Orthorhombic YCoSn4 from first principles

The starting structure is that of LuNiSn4 (Cmmm), with Ni replaced by Co, and Lu replaced by Y.

VASP relaxed the atoms and the lattice in PBE, with PBE PAW potentials (Co, Y_sv, Sn_d), a 520 eV cutoff, Gaussian smearing of 0.1 eV and 6×6×6 k-points along the computed cell's own vectors. The spins are collinear and spin–orbit coupling is left out, so no moment has an orbital part. An atom's moment is the part within a sphere round it, so the atoms' moments needn't add up to the cell's.

Computing times, on virtual CPUs of a shared server
Method | k-points | Work | Runs | Total CPU time
PBE (VASP) | 6×6×6 | 1 cell of 12 atoms, relaxed | 7 | 14 h
A total includes any relaxation, mostly from another method's geometry, and further runs for band edges, spin states, other properties or references, whose cells and meshes can differ.

The PBE formation energy is against the pure elements, each relaxed by the same method, and has no fitted corrections. In a test on known compounds, such values lay typically 0.05 eV per atom from measured enthalpies, and over 0.18 in one case of ten. It doesn't show whether the crystal is stable against other compounds.

The crystal is orthorhombic, Cmmm (No. 65), with a = 4.386 Å, b = 29.021 Å, c = 4.407 Å. These and the sites are of the conventional cell, and the computed one has 12 atoms.

Element | Site | Position | Spin moment in PBE (μB)
Co | 4j | 0, 0.0498, 1/2 | 0.00
Y | 4i | 0, 0.3076, 0 | 0.00
Sn | 2c | 0, 1/2, 1/2 | 0.00
Sn | 2a | 0, 0, 0 | 0.00
Sn | 4j | 0, 0.2150, 1/2 | 0.00
Sn | 4j | 0, 0.3925, 1/2 | 0.00
Sn | 4i | 0, 0.1073, 0 | 0.00

Net spin moment of the 12-atom cell: PBE gives 0.00 μB
Formation energy: PBE gives −0.320 eV/atom
Volume: PBE gives 23.37 Å³ per atom

In PBE the state given has no atom with a moment of 0.1 μB or more, and no gap or one of under 0.1 eV. Its spins started with sizes of 2.5 μB on Co. The crystal was first relaxed from a start with parallel spins, and two other patterns of signs were then tried at that geometry. Both ended with much the same moments as the first. An order that wasn't tried may lie lower. The relaxation kept the symmetry of the atoms and their starting spins. Any distortions of under 0.02 Å were then averaged out.